Relaxed structures: Sc2InN3

One point defect at a time was put into Sc2InN3: Sc vacancy (site 1 of 2); Sc vacancy (site 2 of 2); In-on-Sc antisite (site 2 of 2). The perfect cell has 36 atoms. Its lattice was held, and the atoms relaxed.

Sc2InN3 (C2/c), relaxed in r2SCAN:
{"group": "C2/c", "cell": {"a": 5.568, "b": 9.658, "c": 5.592, "beta": 109.57}, "sites": [["In", "4e", 0, 0.0831, 0.25], ["N", "4d", 0.25, 0.25, 0.5], ["N", "8f", 0.2386, 0.4125, 0.0031], ["Sc", "4e", 0, 0.2505, 0.75], ["Sc", "4e", 0, 0.4156, 0.25]]}

Sc2InN3 (C2/c), relaxed in r2SCAN+D3(BJ):
{"group": "C2/c", "cell": {"a": 5.546, "b": 9.622, "c": 5.571, "beta": 109.57}, "sites": [["In", "4e", 0, 0.0831, 0.25], ["N", "4d", 0.25, 0.25, 0.5], ["N", "8f", 0.2386, 0.4125, 0.003], ["Sc", "4e", 0, 0.2504, 0.75], ["Sc", "4e", 0, 0.4157, 0.25]]}

A neutral Sc vacancy (site 1 of 2) in Sc2InN3 (C2/c), 36-atom cell, spin-polarized, relaxed in r2SCAN:
35
Lattice="0.9193 -4.829 5.2677 0.9193 4.829 5.2677 -7.4324 0 5.2814" pbc="T T T"
In -0.405 -0.795 1.36
Sc -1.348 -2.404 3.917
In -1.33 0.776 3.93
N -0.545 -3.978 5.265
N -5.967 -0.84 5.272
N -0.535 -0.843 5.311
N -3.311 0.848 5.286
N -0.476 2.419 5.257
Sc 0.483 -2.387 6.516
Sc 0.46 0.774 6.522
Sc -2.331 -4.008 6.59
In -2.331 -0.802 6.59
Sc -2.331 2.412 6.59
Sc -5.145 -2.387 6.664
Sc -5.121 0.774 6.659
N -6.958 0.946 7.817
N 1.314 2.305 7.808
N -4.116 -3.978 7.915
N -1.403 -2.424 7.917
N -4.126 -0.843 7.869
N 1.306 -0.84 7.909
N -1.35 0.848 7.895
N -4.186 2.419 7.923
N -1.462 3.99 7.909
In -6.047 -3.959 9.231
Sc -0.466 -0.812 9.214
Sc -6.047 2.365 9.231
Sc -3.276 4.017 9.234
Sc -3.313 -2.404 9.263
In -3.332 0.776 9.251
N -2.28 -0.839 10.539
N -2.339 2.405 10.531
N -5.056 -2.524 10.64
N -5.136 0.946 10.645
In -4.257 -0.795 11.82

A neutral Sc vacancy (site 1 of 2) in Sc2InN3 (C2/c), 36-atom cell, spin-polarized, relaxed in PBEsol (doubtful):
35
Lattice="0.9121 -4.8041 5.2419 0.9121 4.8041 5.2419 -7.3967 0 5.2595" pbc="T T T"
In -0.399 -0.788 1.361
Sc -1.339 -2.388 3.893
In -1.32 0.769 3.916
N -0.557 -3.95 5.245
N -5.929 -0.839 5.245
N -0.469 2.414 5.239
N -0.529 -0.845 5.285
N -3.31 0.851 5.26
Sc 0.481 -2.373 6.478
Sc 0.453 0.772 6.486
Sc -2.322 -3.983 6.56
Sc -5.124 -2.373 6.641
In -2.322 -0.805 6.56
Sc -5.096 0.772 6.634
Sc -2.322 2.398 6.56
N -4.115 -0.845 7.834
N -6.918 0.952 7.784
N 1.297 2.287 7.769
N -4.087 -3.95 7.875
N -1.388 -2.426 7.888
N 1.286 -0.839 7.874
N -1.333 0.851 7.859
N -4.175 2.414 7.88
N -1.475 3.955 7.874
In -6.02 -3.925 9.19
Sc -3.304 -2.388 9.226
Sc -0.473 -0.81 9.168
In -3.324 0.769 9.203
Sc -6.02 2.358 9.19
Sc -3.258 3.994 9.194
N -2.257 -0.85 10.487
N -2.343 2.378 10.473
N -5.028 -2.517 10.593
N -5.123 0.952 10.595
In -4.245 -0.788 11.758

A neutral Sc vacancy (site 1 of 2) in Sc2InN3 (C2/c), 36-atom cell, spin-polarized, relaxed in r2SCAN+D3(BJ):
35
Lattice="0.9159 -4.8108 5.2479 0.9159 4.8108 5.2479 -7.4036 0 5.2614" pbc="T T T"
In -0.404 -0.792 1.355
Sc -1.342 -2.394 3.903
In -1.324 0.774 3.915
N -0.543 -3.963 5.247
N -0.474 2.41 5.239
N -5.944 -0.837 5.25
N -0.527 -0.84 5.289
N -3.298 0.844 5.266
Sc 0.481 -2.378 6.492
Sc 0.458 0.77 6.498
Sc -2.322 -3.994 6.566
Sc -5.124 -2.378 6.639
In -2.322 -0.799 6.566
Sc -5.101 0.77 6.633
Sc -2.322 2.402 6.566
N -4.116 -0.84 7.842
N -6.929 0.939 7.79
N 1.311 2.299 7.781
N -4.1 -3.963 7.884
N -1.398 -2.415 7.888
N 1.301 -0.837 7.881
N -1.345 0.844 7.865
N -4.169 2.41 7.892
N -1.457 3.975 7.879
In -6.023 -3.945 9.196
Sc -3.301 -2.394 9.228
Sc -0.465 -0.808 9.18
In -3.319 0.774 9.216
Sc -6.023 2.356 9.196
Sc -3.263 4.003 9.199
N -2.271 -0.836 10.5
N -2.33 2.396 10.491
N -5.038 -2.512 10.598
N -5.118 0.939 10.602
In -4.239 -0.792 11.776

A neutral Sc vacancy (site 2 of 2) in Sc2InN3 (C2/c), 36-atom cell, relaxed in r2SCAN:
35
Lattice="0.9193 -4.829 5.2677 0.9193 4.829 5.2677 -7.4324 0 5.2814" pbc="T T T"
In -1.322 0.831 3.914
N -0.41 -0.833 5.231
N -3.261 -2.408 5.286
N -5.89 -0.75 5.344
N -3.307 0.848 5.273
N -0.597 2.416 5.34
Sc 0.461 0.846 6.523
In 0.488 3.968 6.492
Sc 0.488 -2.414 6.624
In -2.331 -0.775 6.59
Sc -2.331 2.417 6.59
Sc -5.123 0.846 6.658
N 1.228 -0.75 7.836
N -6.972 0.729 7.797
N -4.065 2.416 7.841
N -4.109 -3.988 7.917
N -1.4 -2.408 7.894
N -4.251 -0.833 7.949
N -1.355 0.848 7.907
N -1.481 3.994 7.925
Sc -3.265 -2.408 9.237
Sc -6.047 -0.755 9.231
Sc -0.433 -0.819 9.201
Sc -0.478 2.421 9.211
Sc -3.309 4.01 9.247
In -3.34 0.831 9.267
N -2.261 -0.835 10.523
N 0.367 0.841 10.531
N -5.127 -2.427 10.551
N -5.122 0.729 10.665
Sc -4.23 2.415 11.824
Sc -1.411 0.802 11.858
In -4.231 -0.861 11.956
N -6.048 2.402 13.179
In -5.128 0.733 14.499

A neutral Sc vacancy (site 2 of 2) in Sc2InN3 (C2/c), 36-atom cell, relaxed in PBEsol:
35
Lattice="0.9121 -4.8041 5.2419 0.9121 4.8041 5.2419 -7.3967 0 5.2595" pbc="T T T"
Sc -1.392 -2.394 3.926
In -1.31 0.827 3.891
N -0.4 -0.835 5.207
N -3.303 0.851 5.25
N -3.245 -2.394 5.262
N -5.851 -0.758 5.316
N -0.597 2.401 5.315
Sc 0.456 0.843 6.494
In 0.487 3.947 6.461
Sc -2.322 -4.004 6.56
Sc 0.48 -2.402 6.589
In -2.322 -0.767 6.56
Sc -5.1 0.843 6.626
Sc -2.322 2.404 6.56
N 1.207 -0.758 7.803
N -6.929 0.732 7.76
N -4.047 2.401 7.804
N -4.078 -3.961 7.878
N -1.399 -2.394 7.857
N -4.244 -0.835 7.913
N -1.341 0.851 7.87
N -1.486 3.968 7.89
Sc -3.252 -2.394 9.193
Sc -6.02 -0.753 9.19
Sc -0.438 -0.814 9.159
In -3.334 0.827 9.228
Sc -3.294 3.99 9.202
N -5.107 -2.417 10.499
N -2.245 -0.836 10.472
N 0.347 0.843 10.483
N -5.111 0.732 10.619
Sc -4.211 2.402 11.772
In -4.218 -0.857 11.901
N -6.021 2.387 13.122
In -5.108 0.727 14.431

A neutral Sc vacancy (site 2 of 2) in Sc2InN3 (C2/c), 36-atom cell, relaxed in r2SCAN+D3(BJ):
35
Lattice="0.9159 -4.8108 5.2479 0.9159 4.8108 5.2479 -7.4036 0 5.2614" pbc="T T T"
Sc -1.391 -2.398 3.93
In -1.317 0.828 3.9
N -0.409 -0.83 5.213
N -3.248 -2.399 5.266
N -5.87 -0.75 5.322
N -3.294 0.844 5.253
N -0.591 2.407 5.317
Sc 0.459 0.843 6.498
In 0.486 3.954 6.469
Sc 0.486 -2.406 6.599
In -2.322 -0.773 6.566
Sc -5.102 0.843 6.633
Sc -2.322 2.407 6.566
N 1.227 -0.75 7.81
N -6.942 0.729 7.771
N -4.052 2.407 7.814
N -4.094 -3.973 7.885
N -1.395 -2.399 7.865
N -4.234 -0.83 7.918
N -1.349 0.844 7.878
N -1.474 3.979 7.895
Sc -3.252 -2.398 9.201
Sc -6.023 -0.751 9.196
Sc -0.43 -0.817 9.167
In -3.326 0.828 9.231
Sc -3.297 3.994 9.212
N -5.107 -2.418 10.51
N -2.253 -0.832 10.484
N 0.366 0.838 10.494
N -5.105 0.729 10.622
Sc -1.406 0.799 11.813
Sc -4.214 2.405 11.78
In -4.213 -0.857 11.91
N -6.024 2.393 13.13
In -5.108 0.73 14.444

A neutral In-on-Sc antisite (site 2 of 2) in Sc2InN3 (C2/c), 36-atom cell, relaxed in r2SCAN:
36
Lattice="0.9193 -4.829 5.2677 0.9193 4.829 5.2677 -7.4324 0 5.2814" pbc="T T T"
In -1.412 0.792 3.952
N -0.549 -3.979 5.282
N -3.262 -2.409 5.274
N -5.977 -0.805 5.289
N -0.402 -0.845 5.251
N -3.329 0.84 5.288
N -0.502 2.409 5.292
Sc -2.331 -4.013 6.59
Sc -5.113 -2.411 6.597
Sc 0.451 -2.411 6.584
In -2.331 -0.803 6.59
Sc -5.121 0.812 6.592
Sc 0.459 0.812 6.589
Sc -2.331 2.414 6.59
In 0.437 4.025 6.59
N -4.113 -3.979 7.898
N -1.399 -2.409 7.907
N -4.26 -0.845 7.929
N 1.315 -0.805 7.892
N -6.947 0.806 7.878
N -1.332 0.84 7.893
N -4.159 2.409 7.888
N 1.378 2.415 7.896
N -1.484 3.983 7.924
In -6.047 -4.007 9.231
Sc -3.262 -2.419 9.226
Sc -6.047 -0.811 9.231
Sc -0.479 -0.812 9.223
In -3.25 0.792 9.229
In -6.047 2.415 9.231
Sc -0.481 2.41 9.222
Sc -3.263 4.017 9.225
N -2.258 -0.846 10.524
N -5.12 -2.414 10.553
N -5.147 0.806 10.584
In -4.179 -0.804 11.858

A neutral In-on-Sc antisite (site 2 of 2) in Sc2InN3 (C2/c), 36-atom cell, relaxed in PBEsol:
36
Lattice="0.9121 -4.8041 5.2419 0.9121 4.8041 5.2419 -7.3967 0 5.2595" pbc="T T T"
In -1.409 0.785 3.933
N -0.393 -0.847 5.224
N -0.559 -3.951 5.258
N -3.249 -2.396 5.25
N -5.939 -0.801 5.269
N -3.325 0.841 5.265
N -0.507 2.395 5.27
Sc -2.322 -3.99 6.56
Sc -5.089 -2.398 6.568
Sc 0.446 -2.398 6.551
In -2.322 -0.797 6.56
Sc -5.099 0.809 6.562
Sc 0.455 0.809 6.557
Sc -2.322 2.4 6.56
In 0.427 4.005 6.558
N -6.911 0.802 7.838
N -4.137 2.395 7.85
N -4.084 -3.951 7.861
N -1.395 -2.396 7.869
N -4.251 -0.847 7.895
N 1.296 -0.801 7.85
N -1.318 0.841 7.854
N 1.367 2.403 7.856
N -1.492 3.956 7.888
In -6.02 -3.984 9.19
Sc -3.249 -2.406 9.184
Sc -6.02 -0.809 9.19
Sc -0.481 -0.809 9.179
In -3.235 0.785 9.187
In -6.02 2.403 9.19
Sc -0.483 2.398 9.178
Sc -3.251 3.995 9.183
N -5.099 -2.401 10.506
N -2.24 -0.848 10.473
N -5.129 0.802 10.541
In -4.159 -0.799 11.803

A neutral In-on-Sc antisite (site 2 of 2) in Sc2InN3 (C2/c), 36-atom cell, relaxed in r2SCAN+D3(BJ):
36
Lattice="0.9159 -4.8108 5.2479 0.9159 4.8108 5.2479 -7.4036 0 5.2614" pbc="T T T"
In -1.407 0.789 3.937
N -0.401 -0.842 5.232
N -0.546 -3.964 5.262
N -3.249 -2.4 5.254
N -5.954 -0.802 5.269
N -3.316 0.837 5.267
N -0.5 2.4 5.272
Sc -2.322 -3.998 6.566
Sc -5.093 -2.402 6.572
Sc 0.45 -2.402 6.559
In -2.322 -0.8 6.566
Sc -5.101 0.808 6.568
Sc 0.458 0.808 6.563
Sc -2.322 2.404 6.566
In 0.435 4.01 6.566
N -6.92 0.803 7.849
N -4.097 -3.964 7.869
N -1.394 -2.4 7.877
N -4.243 -0.842 7.899
N 1.311 -0.802 7.862
N -1.327 0.837 7.864
N -4.143 2.4 7.859
N 1.373 2.406 7.866
N -1.478 3.968 7.894
In -6.023 -3.991 9.196
Sc -3.249 -2.409 9.192
Sc -6.023 -0.808 9.196
Sc -0.476 -0.809 9.188
In -3.236 0.789 9.194
In -6.023 2.406 9.196
Sc -0.479 2.402 9.187
Sc -3.251 4.002 9.191
N -5.1 -2.405 10.513
N -2.249 -0.843 10.485
N -5.127 0.803 10.543
In -4.162 -0.801 11.813
